Relaxed structures from a DFT study of Nb on Si's site in ZrSiO4 (I41/amd)

They can include metastable forms and reference structures, such as a clean host or a free molecule. Learned potentials proposed many of the starting structures, and made any amorphous part.

A periodic cell (NbO64Si15Zr16, charge +1), relaxed in r2SCAN:
96
Lattice="6.6226 -6.6226 5.988 6.6226 6.6226 5.988 -6.6226 -6.6226 5.988" pbc="T T T"
O -1.216 -1.633 2.662
O 1.216 -1.631 2.662
Si 0 -1.65 3.737
Zr 3.402 1.655 3.797
O 3.317 -2.874 4.171
O 3.328 -0.432 4.173
O 0 -2.868 4.809
O -0.001 -0.413 4.799
Zr 0 -4.969 5.239
Si 3.314 -1.654 5.241
O -4.558 -4.969 5.683
O -2.1 -4.967 5.67
O 2.1 -4.968 5.671
O 4.557 -4.966 5.682
O 2.106 1.656 5.731
O 4.554 1.656 5.691
O 2.092 -1.651 6.307
O 4.537 -1.642 6.307
Si -3.319 -4.968 6.743
Si 3.319 -4.968 6.742
Zr 0 -1.669 6.726
Zr 6.623 -1.566 6.684
Zr 6.623 4.876 6.684
Si 3.333 1.655 6.773
O 6.619 -6.302 6.998
O 6.626 -3.632 7.002
O 0 -6.183 7.146
O 0 -3.752 7.146
O 6.623 0.452 7.169
O 6.623 2.859 7.171
O -3.333 -6.184 7.818
O 3.335 -6.184 7.817
O -3.337 -3.753 7.819
O 3.335 -3.753 7.819
O 3.345 0.433 7.835
O 3.345 2.876 7.836
Zr -3.314 -8.278 8.231
Zr 3.315 -8.277 8.235
Si 0 -4.968 8.214
Nb 6.622 -4.97 8.233
Zr 3.314 -1.659 8.232
Si 6.623 1.655 8.255
O -1.221 -8.245 8.633
O 1.222 -8.244 8.633
O -1.222 -1.692 8.633
O 1.223 -1.692 8.633
O 5.408 -1.679 8.65
O 7.839 -1.678 8.649
O -1.205 -4.968 9.298
O 1.205 -4.968 9.297
O 5.406 1.654 9.322
O 7.839 1.654 9.323
O 5.289 -4.968 9.469
O 7.957 -4.975 9.468
Si 0 -8.256 9.696
Si 0 -1.68 9.694
Si 6.623 -1.664 9.725
Zr 3.323 1.655 9.744
Zr 9.92 1.655 9.743
Zr 3.222 -4.967 9.785
O 3.305 -9.498 10.16
O 3.297 -7.054 10.161
O 3.297 -2.88 10.161
O 9.947 -2.881 10.16
O 3.306 -0.438 10.16
O 9.941 -0.438 10.161
O 0 -9.485 10.736
O 0 -0.451 10.736
O 0 -7.035 10.778
O 0 -2.899 10.778
O 6.625 -2.904 10.783
O 6.623 -0.446 10.798
Zr 0 -11.592 11.107
Si 3.309 -8.276 11.228
Zr 0 -4.965 11.226
Si 3.309 -1.659 11.229
Si 9.937 -1.659 11.228
Zr 6.622 -4.97 11.353
O 2.068 -4.967 11.678
O 4.517 -4.967 11.72
O 2.086 -8.264 12.294
O 4.53 -8.274 12.296
O 2.086 -1.67 12.294
O 4.531 -1.663 12.296
O 8.715 -1.662 12.296
O 11.159 -1.672 12.295
Zr 6.622 -1.643 12.711
Si 3.289 -4.967 12.761
O 6.623 -6.197 13.168
O 6.624 -3.739 13.168
O 3.276 -6.189 13.823
O 3.276 -3.746 13.824
Zr 3.31 -8.28 14.221
Si 6.623 -4.968 14.221
O 5.396 -4.967 15.276
O 7.85 -4.967 15.277

A periodic cell (NbO64Si15Zr16, charge -1, atomic moments summing to 1.6 μB), relaxed in r2SCAN:
96
Lattice="6.6226 -6.6226 5.988 6.6226 6.6226 5.988 -6.6226 -6.6226 5.988" pbc="T T T"
O -1.219 -1.614 2.665
O 1.219 -1.612 2.665
Si 0 -1.642 3.733
Zr 3.328 1.655 3.823
O 3.309 -2.874 4.173
O 3.333 -0.44 4.175
O 0 -2.879 4.791
O -0.001 -0.452 4.839
Zr 0 -4.968 5.242
Si 3.312 -1.656 5.239
O -4.517 -4.968 5.643
O 4.516 -4.966 5.643
O -2.089 -4.967 5.688
O 2.088 -4.968 5.689
O 4.559 1.656 5.699
O 2.116 1.656 5.813
O 2.095 -1.658 6.306
O 4.526 -1.637 6.306
Si -3.326 -4.968 6.747
Si 3.325 -4.968 6.748
Zr 0.001 -1.672 6.715
Zr 6.622 -1.639 6.658
Zr 6.622 4.95 6.657
Si 3.363 1.655 6.803
O 6.618 -6.295 6.853
O 6.623 -3.639 6.854
O 0 -6.18 7.141
O 0 -3.756 7.141
O 6.623 0.44 7.176
O 6.624 2.872 7.177
O -3.354 -6.187 7.814
O 3.354 -6.187 7.814
O -3.354 -3.749 7.815
O 3.353 -3.749 7.815
O 3.379 0.426 7.856
O 3.38 2.883 7.858
Zr -3.323 -8.266 8.237
Zr 3.324 -8.266 8.232
Si 0 -4.968 8.223
Nb 6.625 -4.967 8.234
Zr 3.324 -1.669 8.234
Si 6.622 1.655 8.244
O -1.228 -8.212 8.611
O 1.228 -8.211 8.612
O -1.227 -1.724 8.611
O 1.228 -1.724 8.611
O 5.403 -1.699 8.653
O 7.842 -1.698 8.653
O -1.215 -4.968 9.292
O 1.215 -4.968 9.292
O 5.411 1.655 9.327
O 7.834 1.655 9.327
O 5.295 -4.968 9.614
O 7.951 -4.974 9.614
Si 0 -8.228 9.665
Si 0.001 -1.708 9.666
Si 6.623 -1.67 9.72
Zr 3.295 -4.968 9.809
Zr 3.325 1.655 9.752
Zr 9.92 1.655 9.755
O 3.313 -9.496 10.161
O 3.292 -7.064 10.163
O 3.291 -2.872 10.162
O 9.954 -2.872 10.162
O 3.313 -0.439 10.162
O 9.934 -0.439 10.162
O 0 -9.475 10.655
O 0.002 -0.46 10.655
O 0 -7.032 10.769
O 0.001 -2.904 10.769
O 6.624 -2.862 10.824
O 6.623 -0.435 10.78
Zr -0.002 -11.59 11.138
Si 3.311 -8.278 11.228
Zr 0 -4.969 11.228
Si 3.311 -1.657 11.228
Si 9.935 -1.657 11.228
Zr 6.624 -4.968 11.316
O 2.064 -4.967 11.687
O 4.508 -4.968 11.801
O 2.096 -8.259 12.294
O 4.529 -8.281 12.295
O 2.097 -1.677 12.295
O 4.529 -1.656 12.295
O 8.717 -1.655 12.294
O 11.15 -1.678 12.293
Zr 6.624 -1.643 12.703
Si 3.26 -4.968 12.79
O 6.623 -6.207 13.181
O 6.623 -3.729 13.18
O 3.243 -6.196 13.845
O 3.243 -3.74 13.845
Zr 3.299 -8.292 14.224
Si 6.623 -4.968 14.222
O 5.383 -4.968 15.262
O 7.862 -4.967 15.264

A periodic cell (NbO64Si15Zr16, atomic moments summing to 0.8 μB), relaxed in r2SCAN:
96
Lattice="6.6226 -6.6226 5.988 6.6226 6.6226 5.988 -6.6226 -6.6226 5.988" pbc="T T T"
O -1.205 -1.616 2.647
O 1.226 -1.636 2.678
Si -0.002 -1.649 3.736
Zr 3.354 1.643 3.803
O 3.324 -2.887 4.179
O 3.345 -0.446 4.166
O -0.006 -2.88 4.799
O -0.048 -0.442 4.826
Zr 0.001 -4.971 5.238
Si 3.313 -1.659 5.237
O -4.528 -4.923 5.648
O -2.091 -4.965 5.678
O 2.091 -4.978 5.679
O 4.529 -5.022 5.651
O 4.553 1.649 5.688
O 2.109 1.664 5.765
O 2.086 -1.649 6.297
O 4.525 -1.626 6.309
Si -3.322 -4.969 6.74
Si 3.322 -4.975 6.741
Zr -0.007 -1.675 6.718
Zr 6.615 -1.617 6.674
Zr 6.631 4.919 6.672
Si 3.346 1.656 6.783
O 6.775 -6.288 6.92
O 6.474 -3.655 6.918
O 0.001 -6.185 7.143
O 0 -3.756 7.144
O 6.62 0.439 7.17
O 6.626 2.864 7.17
O -3.338 -6.198 7.797
O 3.355 -6.178 7.83
O -3.355 -3.766 7.829
O 3.337 -3.745 7.797
O 3.353 0.432 7.843
O 3.367 2.882 7.84
Zr -3.313 -8.281 8.233
Zr 3.326 -8.269 8.23
Si 0 -4.971 8.219
Nb 6.621 -4.971 8.234
Zr 3.314 -1.663 8.233
Si 6.623 1.651 8.245
O -1.218 -8.241 8.62
O 1.232 -8.225 8.624
O -1.231 -1.715 8.624
O 1.218 -1.7 8.62
O 7.829 -1.705 8.634
O 5.396 -1.687 8.666
O -1.213 -4.975 9.293
O 1.212 -4.968 9.295
O 5.409 1.653 9.32
O 7.837 1.652 9.32
O 7.941 -5.12 9.543
O 5.303 -4.818 9.546
Si 0.006 -8.248 9.681
Si -0.005 -1.694 9.681
Si 6.626 -1.67 9.724
Zr 9.92 1.642 9.749
Zr 3.326 1.659 9.745
Zr 3.268 -4.963 9.79
O 3.322 -9.489 10.146
O 9.924 -0.454 10.147
O 3.309 -7.055 10.167
O 3.277 -2.873 10.154
O 9.937 -2.889 10.167
O 3.301 -0.433 10.168
O 0.015 -9.485 10.698
O -0.013 -0.457 10.7
O -0.001 -7.041 10.776
O 0.002 -2.902 10.775
O 6.672 -2.876 10.816
O 6.629 -0.439 10.785
Zr 0 -11.594 11.124
Si 3.309 -8.281 11.226
Zr -0.001 -4.97 11.226
Si 3.311 -1.661 11.226
Si 9.937 -1.663 11.226
Zr 6.623 -4.97 11.32
O 2.069 -4.97 11.677
O 4.513 -4.987 11.753
O 2.084 -8.281 12.285
O 4.518 -8.293 12.306
O 2.099 -1.694 12.299
O 4.538 -1.671 12.285
O 11.164 -1.663 12.285
O 8.728 -1.65 12.305
Zr 6.632 -1.644 12.704
Si 3.276 -4.977 12.772
O 6.62 -6.202 13.169
O 6.625 -3.74 13.17
O 3.254 -6.204 13.828
O 3.272 -3.754 13.833
Zr 3.297 -8.298 14.222
Si 6.623 -4.971 14.221
O 5.39 -4.974 15.269
O 7.856 -4.97 15.268

A periodic cell (NbO64Si15Zr16, charge -1, atomic moments summing to 1.6 μB), relaxed in r2SCAN:
96
Lattice="6.6226 -6.6226 5.988 6.6226 6.6226 5.988 -6.6226 -6.6226 5.988" pbc="T T T"
O -1.208 -1.619 2.639
O 1.233 -1.607 2.639
Si 0.012 -1.615 3.704
Zr 3.352 1.673 3.808
O 3.315 -2.856 4.157
O 3.347 -0.423 4.157
O 0.016 -2.836 4.781
O 0.003 -0.384 4.764
Zr 0.012 -4.942 5.221
Si 3.326 -1.637 5.223
O -4.501 -4.95 5.63
O 4.519 -4.941 5.623
O 2.094 -4.961 5.673
O -2.073 -4.95 5.67
O 4.572 1.672 5.685
O 2.126 1.663 5.796
O 2.101 -1.622 6.281
O 4.536 -1.633 6.295
Zr 6.636 4.942 6.626
Si -3.308 -4.947 6.73
Si 3.331 -4.947 6.73
Zr 6.634 -1.679 6.667
Zr 0.013 -1.641 6.691
O 6.611 -6.304 6.805
Si 3.373 1.668 6.787
O 6.632 -3.681 6.884
O 0.008 -6.157 7.125
O 0.015 -3.731 7.125
O 6.634 0.431 7.167
O 6.639 2.869 7.152
O -3.353 -6.167 7.799
O 3.391 -6.164 7.801
O -3.317 -3.73 7.797
O 3.336 -3.727 7.793
O 3.395 0.442 7.842
O 3.383 2.898 7.839
Zr -3.31 -8.251 8.221
Zr 3.337 -8.252 8.217
Si 0.015 -4.945 8.205
Zr 3.336 -1.653 8.22
Si 6.635 1.654 8.224
Nb 6.637 -5.061 8.264
O -1.214 -8.205 8.607
O 1.24 -8.199 8.608
O -1.213 -1.714 8.587
O 1.239 -1.709 8.585
O 7.854 -1.689 8.646
O 5.415 -1.697 8.65
O -1.198 -4.954 9.276
O 1.227 -4.961 9.276
O 5.424 1.679 9.309
O 7.845 1.675 9.309
O 7.985 -4.855 9.586
O 5.292 -4.808 9.587
Si 0.014 -1.703 9.642
Si 0.013 -8.225 9.665
Si 6.636 -1.652 9.714
Zr 3.335 1.672 9.738
Zr 9.933 1.672 9.738
Zr 3.301 -4.949 9.792
O 3.324 -9.478 10.146
O 3.313 -7.046 10.144
O 9.975 -2.852 10.149
O 3.284 -2.85 10.148
O 3.33 -0.418 10.148
O 9.946 -0.421 10.145
O 0.015 -0.456 10.627
O 0.015 -9.47 10.664
O 0.016 -2.902 10.745
O 0.011 -7.031 10.766
O 6.649 -2.817 10.848
O 6.631 -0.405 10.762
Zr 0.009 -11.586 11.141
Si 3.323 -8.261 11.213
Zr 0.015 -4.977 11.219
Si 3.323 -1.637 11.212
Si 9.948 -1.638 11.213
Zr 6.64 -4.914 11.312
O 2.08 -4.954 11.671
O 4.525 -4.964 11.781
O 2.111 -8.252 12.283
O 4.547 -8.252 12.272
O 2.108 -1.659 12.278
O 11.164 -1.668 12.274
O 4.539 -1.636 12.284
O 8.734 -1.623 12.287
Zr 6.637 -1.614 12.702
Si 3.278 -4.956 12.773
O 6.634 -6.185 13.158
O 6.637 -3.709 13.176
O 3.256 -6.182 13.829
O 3.264 -3.726 13.825
Zr 3.311 -8.278 14.208
Si 6.636 -4.955 14.213
O 5.395 -4.956 15.251
O 7.875 -4.958 15.253

A periodic cell (NbO168Si41Zr42, charge +1), relaxed in r2SCAN:
252
Lattice="-13.2452 0 5.988 -6.6226 -13.2452 0 3.3113 3.3113 14.9701" pbc="T T T"
O -4.535 -8.258 0.312
Si -3.309 -4.967 0.746
O -6.629 -12.925 1.025
O -6.627 -10.253 1.021
O -9.917 -12.805 1.831
O -3.314 -6.187 1.819
O -3.305 -3.747 1.82
Nb -6.626 -11.588 2.245
Zr -3.308 -1.657 2.247
Si -6.62 -4.933 2.25
O -7.84 -8.296 2.66
O -5.408 -8.295 2.66
O -5.396 -1.644 2.675
O -1.213 -1.639 2.663
O -12.067 -11.589 3.324
O -7.839 -4.958 3.32
O -5.401 -4.955 3.318
O -7.959 -11.59 3.469
Si -6.624 -8.282 3.739
Zr -9.932 -4.969 3.742
Zr -3.31 -4.965 3.741
Si -6.617 -1.651 3.747
Zr -10.039 -11.589 3.799
O -9.952 -9.501 4.18
O -9.928 -7.063 4.167
O -3.321 -7.06 4.164
O -9.922 -2.877 4.163
O -3.301 -2.871 4.165
O -3.326 -0.432 4.179
O -13.252 -9.513 4.817
O -6.624 -9.523 4.8
O -13.246 -7.079 4.814
O -6.624 -7.067 4.813
O -6.618 -2.872 4.816
O -6.624 -0.432 4.821
O 0.002 -0.413 4.802
Si -9.938 -8.277 5.246
Zr -13.244 -5.01 5.229
Zr -6.623 -4.963 5.236
Si -9.929 -1.658 5.235
Si -3.31 -1.657 5.245
Zr -13.281 -11.597 5.256
Zr -6.623 -11.591 5.362
O -17.813 -11.59 5.68
O -15.361 -11.591 5.671
O -11.181 -11.588 5.69
O -8.733 -11.587 5.726
O -11.155 -4.973 5.663
O -8.715 -4.968 5.662
O -4.532 -4.964 5.658
O -2.091 -4.962 5.658
O -15.342 -8.291 6.312
O -11.156 -8.276 6.319
O -8.713 -8.285 6.314
O -4.536 -8.287 6.31
O -11.153 -1.674 6.302
O -4.53 -1.66 6.317
O -8.715 -1.647 6.314
O -2.086 -1.646 6.312
Si -16.576 -11.59 6.745
Zr -13.248 -8.294 6.74
Zr -6.627 -8.264 6.742
Si -9.935 -4.968 6.735
Si -3.311 -4.963 6.729
Zr -13.24 -1.762 6.685
Zr -6.621 -1.661 6.74
Si -9.96 -11.586 6.771
O -13.248 -10.378 7.168
O -6.622 -10.37 7.189
O -13.248 -6.214 7.162
O -6.627 -6.187 7.155
O -13.244 -3.789 7.16
O -6.629 -3.75 7.155
O -6.624 0.431 7.168
O 0.002 0.437 7.189
O -16.586 -10.373 7.82
O -9.957 -10.364 7.835
O -9.934 -6.186 7.809
O -3.313 -6.183 7.798
O -9.939 -3.747 7.807
O -3.31 -3.744 7.803
O -9.96 0.439 7.82
O -3.335 0.436 7.832
Si -13.219 -11.596 8.239
Zr -16.558 -8.276 8.233
Zr -9.939 -8.274 8.242
Zr -3.311 -8.275 8.223
Si -13.245 -5.003 8.239
Si -6.627 -4.967 8.229
Zr -9.93 -1.659 8.235
Zr -3.312 -1.651 8.238
Si 0.006 1.656 8.267
O -12.028 -1.639 8.649
O -14.47 -8.291 8.661
O -12.031 -8.286 8.662
O -7.844 -8.276 8.657
O -5.406 -8.276 8.655
O -7.843 -1.654 8.66
O -5.405 -1.656 8.659
O -1.215 -1.656 8.655
O -14.434 -11.592 9.314
O -12.01 -11.591 9.316
O -14.465 -4.981 9.306
O -12.026 -4.981 9.307
O -7.845 -4.966 9.302
O -5.406 -4.967 9.296
O -1.217 1.656 9.322
O 1.234 1.657 9.315
O -18.538 -11.592 9.458
Zr -9.927 -11.584 9.746
Si -13.25 -8.286 9.735
Si -6.625 -8.278 9.73
Zr -9.934 -4.964 9.73
Zr -3.311 -4.953 9.711
Si -13.243 -1.653 9.729
Si -6.623 -1.653 9.732
Si 0.003 -1.655 9.729
Zr -16.457 -11.591 9.789
O -3.316 -7.049 10.136
O -3.31 -2.863 10.147
O -16.543 -9.501 10.166
O -9.93 -9.492 10.166
O -9.937 -7.054 10.156
O -9.941 -2.872 10.153
O -9.915 -0.434 10.167
O -3.305 -0.428 10.159
O -13.246 -9.503 10.81
O -6.623 -9.497 10.804
O -13.251 -7.063 10.804
O -6.626 -7.058 10.803
O -13.243 -2.869 10.802
O -6.625 -2.872 10.803
O -6.621 -0.433 10.805
O 0.006 -0.436 10.802
Si -16.558 -8.275 11.229
Si -9.937 -8.27 11.232
Si -3.319 -8.274 11.189
Zr -13.244 -4.972 11.225
Zr -6.625 -4.963 11.22
Si -9.931 -1.658 11.233
Si -3.308 -1.649 11.226
Zr -6.587 1.654 11.243
Zr 0.01 1.653 11.236
O -8.714 -4.966 11.649
O -4.534 -4.935 11.624
O -2.089 -4.935 11.624
O 2.099 1.623 11.636
O -17.757 -11.593 11.715
O -15.308 -11.593 11.675
O -11.154 -4.964 11.651
O -4.514 1.665 11.661
O -2.078 1.667 11.661
O -15.34 -8.272 12.302
O -11.154 -8.271 12.306
O -8.715 -8.27 12.304
O -4.536 -8.274 12.271
O -8.712 -1.662 12.306
O -11.154 -1.647 12.301
O -4.527 -1.644 12.298
O -2.088 -1.647 12.298
Zr -13.246 -8.278 12.726
Zr -6.64 -8.276 12.719
Si -9.933 -4.966 12.722
Si -3.312 -4.936 12.687
Zr -13.243 -1.67 12.731
Zr -6.62 -1.658 12.725
Zr 0.003 -1.658 12.721
Si -3.294 1.672 12.732
Si -9.903 1.652 12.756
O -13.242 -6.185 13.143
O -6.614 -6.19 13.147
O -13.242 -3.748 13.144
O -6.626 -3.748 13.142
O 0.001 0.436 13.147
O -13.227 -10.37 13.154
O -6.605 -10.366 13.152
O -6.602 0.435 13.153
O -3.313 -6.166 13.73
O -16.523 -10.37 13.815
O -9.922 -10.356 13.803
O -9.93 -6.185 13.796
O -9.932 -3.748 13.795
O -3.31 -3.719 13.773
O -9.898 0.43 13.819
O -3.3 0.452 13.8
Zr -3.32 -8.276 14.099
Zr -9.939 -8.269 14.225
Si -13.241 -4.968 14.217
Si -6.624 -4.966 14.215
Zr -9.927 -1.664 14.226
Zr -3.307 -1.618 14.21
Si -6.605 1.655 14.226
Si 0.006 1.655 14.22
O -14.467 -8.277 14.643
O -12.027 -8.275 14.649
O -7.836 -8.276 14.649
O -12.023 -1.658 14.644
O -7.834 -1.663 14.646
O -5.394 -1.656 14.646
O -1.218 -1.651 14.644
O -5.382 -8.277 14.661
O -14.463 -4.966 15.283
O -12.023 -4.967 15.291
O -7.838 -4.974 15.294
O -5.4 -4.95 15.282
O 1.229 1.636 15.286
O -7.824 1.652 15.296
O -5.388 1.657 15.3
O -1.21 1.667 15.297
Si -13.25 -8.278 15.717
Si -6.622 -8.278 15.723
Zr -9.932 -4.968 15.715
Zr -3.313 -4.861 15.661
Si -6.614 -1.659 15.718
Zr -9.914 1.642 15.72
Zr -3.302 1.671 15.725
O -16.56 -9.504 16.133
O -9.945 -9.492 16.147
O -9.946 -7.056 16.145
O -9.93 -2.886 16.141
O -3.309 -2.836 16.14
O -9.929 -0.451 16.144
O -3.307 -0.41 16.145
O -13.251 -9.497 16.792
O -13.253 -7.059 16.791
O -6.607 -7.062 16.802
O -13.243 -2.874 16.789
O -6.611 -2.879 16.791
O -6.616 -0.441 16.792
Si -9.968 -8.273 17.214
Zr -13.244 -4.965 17.207
Zr -6.624 -4.966 17.215
Si -9.93 -1.67 17.215
Zr -6.609 1.651 17.212
O -11.154 -4.977 17.639
O -8.713 -4.98 17.641
O -8.703 1.622 17.621
O -4.524 1.664 17.645
O -15.347 -8.274 18.258
O -11.18 -8.278 18.292
O -11.15 -1.673 18.288
O -8.711 -1.677 18.287
Zr -13.251 -8.279 18.705
Si -9.935 -4.985 18.709
Si -9.924 1.624 18.686
O -13.26 -6.191 19.136
O -13.238 -3.749 19.13
O -6.632 2.878 19.138
O -9.928 2.857 19.724
O -9.925 0.405 19.767
Si -13.245 -4.967 20.203
O -12.022 -1.661 20.633

A periodic cell (NbO168Si41Zr42, charge -1, atomic moments summing to 1.6 μB), relaxed in r2SCAN:
252
Lattice="-13.2452 0 5.988 -6.6226 -13.2452 0 3.3113 3.3113 14.9701" pbc="T T T"
O -4.519 -8.246 0.302
Si -3.308 -4.966 0.747
O -6.627 -12.919 0.868
O -6.624 -10.257 0.862
O -9.904 -12.81 1.831
O -3.309 -6.186 1.819
O -3.309 -3.746 1.819
Nb -6.632 -11.585 2.241
Si -6.62 -4.953 2.242
Zr -3.295 -1.644 2.247
O -7.843 -8.308 2.66
O -5.404 -8.306 2.66
O -5.393 -1.649 2.672
O -1.218 -1.626 2.662
O -12.053 -11.589 3.329
O -7.838 -4.959 3.316
O -5.401 -4.956 3.314
O -7.955 -11.59 3.628
Si -6.623 -8.286 3.733
Zr -9.93 -4.972 3.739
Zr -3.31 -4.965 3.733
Si -6.612 -1.652 3.745
Zr -9.959 -11.588 3.835
O -9.964 -9.485 4.189
O -9.925 -7.052 4.174
O -3.321 -7.049 4.17
O -9.914 -2.881 4.155
O -3.301 -2.881 4.172
O -3.34 -0.447 4.187
O -13.249 -9.505 4.819
O -6.624 -9.475 4.845
O -13.242 -7.072 4.814
O -6.623 -7.051 4.794
O -6.615 -2.874 4.813
O 0 -0.457 4.847
O -6.622 -0.436 4.821
Zr -13.267 -11.593 5.246
Zr -13.243 -4.992 5.244
Zr -6.624 -4.966 5.23
Si -9.92 -1.662 5.228
Si -3.316 -1.666 5.249
Zr -6.629 -11.589 5.331
Si -9.941 -8.266 5.252
O -17.763 -11.59 5.631
O -15.342 -11.59 5.685
O -11.194 -11.585 5.711
O -11.151 -4.971 5.662
O -8.713 -4.963 5.663
O -4.533 -4.961 5.658
O -2.089 -4.963 5.659
O -8.747 -11.584 5.812
O -15.331 -8.288 6.306
O -11.16 -8.265 6.327
O -8.724 -8.273 6.328
O -4.526 -8.275 6.322
O -11.139 -1.686 6.291
O -4.535 -1.667 6.323
O -2.099 -1.656 6.325
O -8.706 -1.647 6.306
Si -16.577 -11.589 6.746
Zr -13.249 -8.289 6.743
Zr -6.627 -8.274 6.733
Si -9.933 -4.961 6.736
Si -3.312 -4.962 6.725
Zr -13.241 -1.678 6.652
Zr -6.625 -1.656 6.74
Si -9.992 -11.582 6.805
O -6.631 -6.186 7.147
O -13.25 -10.372 7.173
O -6.631 -10.355 7.204
O -13.247 -6.208 7.165
O -13.243 -3.776 7.155
O -6.632 -3.747 7.153
O -6.627 0.433 7.173
O -0.007 0.425 7.204
O -16.596 -10.368 7.816
O -9.936 -6.18 7.811
O -3.31 -6.182 7.795
O -9.934 -3.743 7.809
O -3.314 -3.743 7.799
O -9.972 0.437 7.817
O -9.999 -10.358 7.868
O -3.377 0.437 7.865
Si -13.246 -11.592 8.245
Zr -16.57 -8.287 8.231
Zr -9.94 -8.269 8.249
Zr -3.309 -8.275 8.231
Si -13.245 -4.983 8.231
Si -6.632 -4.968 8.221
Zr -9.945 -1.643 8.231
Zr -3.316 -1.647 8.243
Si -0.004 1.657 8.257
O -12.024 -1.626 8.65
O -14.471 -8.283 8.66
O -12.031 -8.277 8.669
O -7.848 -8.271 8.663
O -5.403 -8.272 8.66
O -7.848 -1.656 8.656
O -5.41 -1.658 8.662
O -1.222 -1.659 8.659
O -14.454 -11.59 9.319
O -12.029 -11.587 9.323
O -14.464 -4.978 9.303
O -12.026 -4.98 9.305
O -7.847 -4.968 9.298
O -5.408 -4.969 9.282
O -1.227 1.656 9.323
O 1.227 1.658 9.307
O -18.548 -11.591 9.611
Si -13.254 -8.28 9.735
Si -6.625 -8.277 9.73
Zr -9.936 -4.961 9.727
Zr -3.311 -4.949 9.696
Si -6.631 -1.653 9.73
Si 0.002 -1.656 9.725
Si -13.243 -1.646 9.723
Zr -16.545 -11.589 9.816
Zr -9.943 -11.581 9.76
O -3.312 -7.046 10.134
O -3.313 -2.855 10.139
O -16.532 -9.484 10.173
O -9.929 -9.487 10.179
O -9.935 -7.05 10.162
O -9.944 -2.882 10.16
O -9.906 -0.448 10.173
O -3.308 -0.425 10.171
O -13.246 -9.495 10.812
O -6.627 -9.499 10.799
O -13.252 -7.058 10.804
O -6.628 -7.054 10.797
O -13.244 -2.882 10.783
O -6.634 -2.874 10.798
O -6.624 -0.437 10.807
O -0.001 -0.438 10.798
Si -16.553 -8.264 11.234
Si -9.932 -8.265 11.241
Si -3.315 -8.27 11.199
Zr -13.244 -4.966 11.22
Zr -6.626 -4.963 11.212
Si -9.929 -1.666 11.237
Si -3.309 -1.65 11.229
Zr -6.611 1.656 11.227
Zr 0.003 1.653 11.227
O -8.718 -4.967 11.647
O -4.536 -4.897 11.591
O -2.086 -4.898 11.591
O -15.301 -11.592 11.691
O -11.155 -4.969 11.651
O -4.524 1.664 11.665
O -2.087 1.664 11.664
O -17.752 -11.592 11.795
O -15.333 -8.262 12.306
O -11.153 -8.267 12.308
O -8.713 -8.265 12.313
O -4.546 -8.27 12.254
O -11.145 -1.659 12.313
O -8.709 -1.669 12.31
O -2.087 -1.652 12.297
O -4.531 -1.649 12.297
Zr -13.243 -8.276 12.727
Zr -6.627 -8.276 12.726
Si -9.934 -4.97 12.722
Si -3.31 -4.91 12.653
Zr -13.245 -1.658 12.722
Zr -6.62 -1.658 12.724
Zr 0.004 -1.658 12.719
Si -3.304 1.666 12.735
Si -9.88 1.652 12.783
O -6.618 -10.375 13.139
O -13.235 -6.185 13.142
O -6.624 -6.179 13.133
O -13.237 -3.746 13.136
O -6.633 -3.746 13.135
O -0.008 0.431 13.141
O -13.224 -10.367 13.153
O -6.602 0.434 13.152
O -3.311 -6.156 13.646
O -16.487 -10.367 13.839
O -9.929 -10.36 13.803
O -9.934 -6.189 13.796
O -9.932 -3.755 13.796
O -3.31 -3.709 13.751
O -9.865 0.425 13.843
O -3.304 0.445 13.801
Zr -3.315 -8.276 14.127
Zr -9.933 -8.274 14.232
Si -13.236 -4.964 14.209
Si -6.633 -4.963 14.21
Zr -9.927 -1.669 14.232
Zr -3.307 -1.638 14.224
Si -6.6 1.655 14.22
Si -0.005 1.651 14.213
O -14.461 -8.271 14.645
O -12.024 -8.275 14.648
O -5.425 -8.277 14.615
O -12.021 -1.661 14.646
O -7.834 -1.672 14.648
O -5.397 -1.657 14.642
O -1.215 -1.648 14.642
O -7.849 -8.277 14.668
O -14.46 -4.964 15.27
O -12.02 -4.965 15.286
O -7.848 -4.979 15.287
O -5.415 -4.938 15.274
O 1.213 1.624 15.277
O -7.813 1.654 15.294
O -5.382 1.655 15.294
O -1.221 1.668 15.289
Zr -3.311 -4.943 15.626
Si -13.244 -8.277 15.719
Si -6.613 -8.279 15.729
Zr -9.929 -4.974 15.72
Si -6.613 -1.667 15.718
Zr -9.914 1.638 15.719
Zr -3.299 1.665 15.729
O -16.558 -9.502 16.139
O -9.947 -7.06 16.148
O -9.93 -2.895 16.143
O -3.308 -2.848 16.133
O -9.93 -0.464 16.144
O -3.308 -0.416 16.148
O -9.944 -9.495 16.15
O -13.243 -9.501 16.785
O -13.245 -7.053 16.784
O -6.593 -7.059 16.802
O -13.239 -2.874 16.784
O -6.615 -2.883 16.793
O -6.61 -0.445 16.786
Si -9.95 -8.277 17.224
Zr -13.239 -4.964 17.201
Zr -6.611 -4.98 17.218
Si -9.93 -1.678 17.218
Zr -6.606 1.65 17.205
O -11.149 -4.974 17.638
O -8.71 -4.976 17.64
O -11.152 1.585 17.598
O -8.7 1.584 17.595
O -4.52 1.661 17.643
O -15.328 -8.271 18.241
O -11.174 -8.278 18.292
O -11.151 -1.677 18.286
O -8.708 -1.679 18.286
Zr -13.251 -8.278 18.713
Si -9.929 -4.979 18.711
Si -9.926 1.597 18.656
O -13.246 -6.18 19.122
O -13.23 -3.744 19.123
O -6.62 2.868 19.122
O -9.927 2.846 19.642
O -9.927 0.393 19.748
Si -13.234 -4.962 20.197
O -12.024 -1.663 20.631
